Relaxed structures: Ga5P4As

In Ga5P4As, a fraction x of the P atoms was replaced by Sb. Every composition used one cell of 20 atoms with 8 of these sites, and the atoms and the lattice relaxed.

Ga5P4As (Cm), relaxed in PBEsol:
{"group": "Cm", "cell": {"a": 6.705, "b": 3.886, "c": 15.955, "beta": 97.96}, "sites": [["As", "2a", 0.2498, 0, 0.7496], ["Ga", "2a", 0.0008, 0, 0.0023], ["Ga", "2a", 0.1018, 0.5, 0.8049], ["Ga", "2a", 0.1984, 0, 0.5952], ["Ga", "2a", 0.2994, 0.5, 0.3976], ["Ga", "2a", 0.4, 0, 0.1999], ["P", "2a", 0.0502, 0, 0.1513], ["P", "2a", 0.1511, 0.5, 0.9536], ["P", "2a", 0.3487, 0.5, 0.5467], ["P", "2a", 0.4497, 0, 0.3489]]}

Ga5Sb4As (Cm), relaxed in PBEsol:
{"group": "Cm", "cell": {"a": 7.35, "b": 4.292, "c": 17.516, "beta": 97.79}, "sites": [["As", "2a", 0.2504, 0.5, 0.2496], ["Ga", "2a", 0.0004, 0, 0.0045], ["Ga", "2a", 0.0989, 0.5, 0.7998], ["Ga", "2a", 0.1978, 0, 0.5951], ["Ga", "2a", 0.2965, 0.5, 0.3907], ["Ga", "2a", 0.4032, 0, 0.2097], ["Sb", "2a", 0.0503, 0.5, 0.6479], ["Sb", "2a", 0.1488, 0, 0.4434], ["Sb", "2a", 0.3524, 0, 0.0568], ["Sb", "2a", 0.4511, 0.5, 0.8524]]}
